Relaxed structures: ScHCl

One point defect at a time was put into ScHCl: H vacancy; Cl vacancy; Cl interstitial. The perfect cell has 24 atoms. Its lattice was held, and the atoms relaxed.

A neutral H vacancy in ScHCl (R-3m), 24-atom cell, relaxed in r2SCAN+D3(BJ):
{"group": "R3m", "cell": {"a": 6.934, "c": 26.304}, "sites": [["Cl", "3a", 0, 0, 0.391], ["Cl", "3a", 0, 0, 0.6089], ["Cl", "9b", 0.1668, 0.3337, 0.942], ["Cl", "9b", 0.1672, 0.3343, 0.7245], ["H", "3a", 0, 0, 0.1949], ["H", "9b", 0.0009, 0.5005, 0.8055], ["H", "9b", 0.0018, 0.5009, 0.195], ["Sc", "3a", 0, 0, 0.1192], ["Sc", "3a", 0, 0, 0.8798], ["Sc", "9b", 0.0003, 0.5002, 0.8809], ["Sc", "9b", 0.1699, 0.3397, 0.4526]]}

A neutral H vacancy in ScHCl (R-3m), 24-atom cell, relaxed in rVV10:
{"group": "R3m", "cell": {"a": 7.01, "c": 26.314}, "sites": [["Cl", "3a", 0, 0, 0.3901], ["Cl", "3a", 0, 0, 0.6101], ["Cl", "9b", 0.0003, 0.5002, 0.3904], ["Cl", "9b", 0.0007, 0.5004, 0.6098], ["H", "3a", 0, 0, 0.805], ["H", "9b", 0.1672, 0.3343, 0.528], ["H", "9b", 0.1676, 0.3352, 0.1382], ["Sc", "3a", 0, 0, 0.1199], ["Sc", "3a", 0, 0, 0.8813], ["Sc", "9b", 0.0064, 0.5032, 0.8812], ["Sc", "9b", 0.1669, 0.3338, 0.4519]]}

A neutral Cl vacancy in ScHCl (R-3m), 24-atom cell, relaxed in r2SCAN+D3(BJ):
{"group": "R3m", "cell": {"a": 6.934, "c": 26.304}, "sites": [["Cl", "3a", 0, 0, 0.391], ["Cl", "9b", 0.1667, 0.3335, 0.7243], ["Cl", "9b", 0.1669, 0.3338, 0.9421], ["H", "3a", 0, 0, 0.1949], ["H", "3a", 0, 0, 0.8048], ["H", "9b", 0.167, 0.334, 0.5283], ["H", "9b", 0.1672, 0.3343, 0.1384], ["Sc", "3a", 0, 0, 0.1199], ["Sc", "3a", 0, 0, 0.8806], ["Sc", "9b", 0.1671, 0.3341, 0.4522], ["Sc", "9b", 0.1701, 0.3401, 0.2143]]}

A neutral Cl vacancy in ScHCl (R-3m), 24-atom cell, relaxed in rVV10:
{"group": "R3m", "cell": {"a": 7.01, "c": 26.314}, "sites": [["Cl", "3a", 0, 0, 0.1098], ["Cl", "9b", 0.0008, 0.5004, 0.8903], ["Cl", "9b", 0.1667, 0.3334, 0.4433], ["H", "3a", 0, 0, 0.3049], ["H", "3a", 0, 0, 0.6952], ["H", "9b", 0.0004, 0.5002, 0.3047], ["H", "9b", 0.0008, 0.5004, 0.6951], ["Sc", "3a", 0, 0, 0.3804], ["Sc", "3a", 0, 0, 0.6188], ["Sc", "9b", 0.0008, 0.5004, 0.3815], ["Sc", "9b", 0.0067, 0.5033, 0.6187]]}

A neutral Cl interstitial in ScHCl (R-3m), 24-atom cell, relaxed in r2SCAN+D3(BJ):
{"group": "R-3m", "cell": {"a": 6.934, "c": 26.304}, "sites": [["Cl", "3a", 0, 0, 0], ["Cl", "6c", 0, 0, 0.1139], ["Cl", "18h", 0.0004, 0.5002, 0.1126], ["H", "6c", 0, 0, 0.3041], ["H", "18h", 0.0245, 0.5123, 0.3018], ["Sc", "6c", 0, 0, 0.3825], ["Sc", "18h", 0.0126, 0.5063, 0.386]]}

A neutral Cl interstitial in ScHCl (R-3m), 24-atom cell, relaxed in rVV10:
{"group": "R-3m", "cell": {"a": 7.01, "c": 26.314}, "sites": [["Cl", "3b", 0, 0, 0.5], ["Cl", "6c", 0, 0, 0.3851], ["Cl", "18h", 0.0004, 0.5002, 0.6137], ["H", "6c", 0, 0, 0.1961], ["H", "18h", 0.0264, 0.5132, 0.8022], ["Sc", "6c", 0, 0, 0.117], ["Sc", "18h", 0.0134, 0.5067, 0.8866]]}
